Relaxed structures: Y4CN

Films of Y4CN with (110) faces were cut to different thicknesses. Each has the bulk's composition, and bare surfaces. Indices refer to the conventional cell of the ordered crystal (Imma). On the cubic axes of the simpler crystal in which C and N aren't told apart, (110) is of the type {100}. The in-plane lattice was held at the bulk's, and all atoms relaxed.

Y4CN (Imma), relaxed in PBEsol:
{"group": "Imma", "cell": {"a": 7.071, "b": 7.139, "c": 10.022}, "sites": [["C", "4a", 0, 0, 0], ["N", "4d", 0.25, 0.25, 0.75], ["Y", "8h", 0, 0.0176, 0.757], ["Y", "8i", 0.2372, 0.25, 0.9926]]}

The (110) surface of Y4CN (Imma), 5.0 Å film, relaxed in r2SCAN:
12
Lattice="7.1847 -0.0034 0 -0.016 7.1847 0 0 0 15.6874" pbc="T T F"
Y 1.984 1.751 6.648
Y 5.287 1.761 6.633
Y 1.989 5.361 6.568
Y 5.232 5.371 6.617
C 3.602 3.612 6.745
N 3.589 7.095 6.774
N 1.791 1.721 8.913
C 5.493 1.724 8.942
Y 3.634 0.104 9.039
Y 0.06 0.118 9.119
Y 0.064 3.361 9.07
Y 3.639 3.406 9.055

The (110) surface of Y4CN (Imma), 5.0 Å film, relaxed in PBEsol:
12
Lattice="7.0965 -0.0017 0 -0.0141 7.0965 0 0 0 15.6874" pbc="T T F"
Y 5.224 1.739 6.636
Y 1.96 5.299 6.589
Y 5.173 5.309 6.637
Y 1.958 1.729 6.651
C 3.558 3.566 6.762
N 3.547 7.011 6.783
N 1.772 1.701 8.904
C 5.424 1.704 8.925
Y 3.589 0.1 9.036
Y 0.067 3.324 9.05
Y 0.063 0.11 9.098
Y 3.594 3.367 9.051

The (110) surface of Y4CN (Imma), 7.5 Å film, relaxed in r2SCAN:
18
Lattice="7.1847 -0.0034 0 -0.016 7.1847 0 0 0 18.1983" pbc="T T F"
Y 2.003 5.363 6.482
Y 5.228 5.366 6.535
Y 1.993 1.741 6.734
Y 5.266 1.748 6.686
C 3.607 3.624 6.729
N 3.599 7.077 6.765
Y 0.054 0.036 9.088
Y 3.634 0.053 9.119
N 1.844 1.743 9.099
C 5.437 1.742 9.099
Y 0.055 3.434 9.08
Y 3.634 3.451 9.111
N 0.073 3.594 11.433
Y 1.695 1.746 11.464
Y 5.608 1.735 11.512
C 0.065 7.047 11.469
Y 1.67 5.308 11.717
Y 5.629 5.301 11.663

The (110) surface of Y4CN (Imma), 7.5 Å film, relaxed in PBEsol:
18
Lattice="7.0965 -0.0017 0 -0.0141 7.0965 0 0 0 18.1983" pbc="T T F"
Y 1.977 5.303 6.515
Y 5.17 5.307 6.566
Y 5.202 1.728 6.706
Y 1.964 1.72 6.758
C 3.566 3.585 6.755
N 3.559 6.991 6.778
Y 0.054 0.03 9.082
Y 3.589 0.051 9.121
N 1.822 1.722 9.099
C 5.37 1.721 9.099
Y 0.055 3.394 9.077
Y 3.59 3.415 9.116
Y 1.68 1.724 11.44
N 0.072 3.55 11.42
C 0.065 6.957 11.443
Y 5.539 1.715 11.492
Y 5.557 5.233 11.632
Y 1.653 5.238 11.684

The (110) surface of Y4CN (Imma), 10.0 Å film, relaxed in r2SCAN:
24
Lattice="7.1847 -0.0034 0 -0.016 7.1847 0 0 0 20.7093" pbc="T T F"
Y 2.002 5.361 6.486
Y 5.24 5.362 6.543
Y 1.98 1.741 6.717
Y 5.279 1.749 6.668
C 3.61 3.615 6.69
N 3.604 7.076 6.732
Y 0.064 0.056 9.132
Y 3.636 0.062 9.07
N 1.846 1.74 9.08
C 5.436 1.741 9.086
Y 0.064 3.413 9.143
Y 3.635 3.437 9.064
Y 1.734 1.745 11.566
Y 5.562 1.736 11.577
N 0.059 3.525 11.63
Y 1.752 5.316 11.646
Y 5.562 5.308 11.639
C 0.053 7.115 11.624
Y 0.059 3.659 13.992
C 1.93 5.292 14.02
N 5.391 5.292 13.978
Y 0.061 6.958 14.041
Y 3.679 3.687 14.223
Y 3.674 6.925 14.166

The (110) surface of Y4CN (Imma), 10.0 Å film, relaxed in PBEsol:
24
Lattice="7.0965 -0.0017 0 -0.0141 7.0965 0 0 0 20.7093" pbc="T T F"
Y 1.981 5.3 6.538
Y 5.182 5.3 6.606
Y 5.212 1.726 6.705
C 3.567 3.57 6.734
Y 1.952 1.719 6.758
N 3.563 6.992 6.765
Y 0.064 0.049 9.144
Y 3.59 0.06 9.093
N 1.824 1.719 9.096
C 5.369 1.72 9.096
Y 3.589 3.399 9.087
Y 0.065 3.377 9.159
Y 1.72 1.726 11.55
Y 5.488 1.717 11.565
N 0.058 3.481 11.613
Y 1.735 5.249 11.622
Y 5.492 5.243 11.616
C 0.054 7.027 11.613
N 5.328 5.23 13.944
Y 0.058 3.609 13.951
C 1.906 5.228 13.975
Y 0.059 6.87 14.005
Y 3.633 6.846 14.103
Y 3.639 3.644 14.171
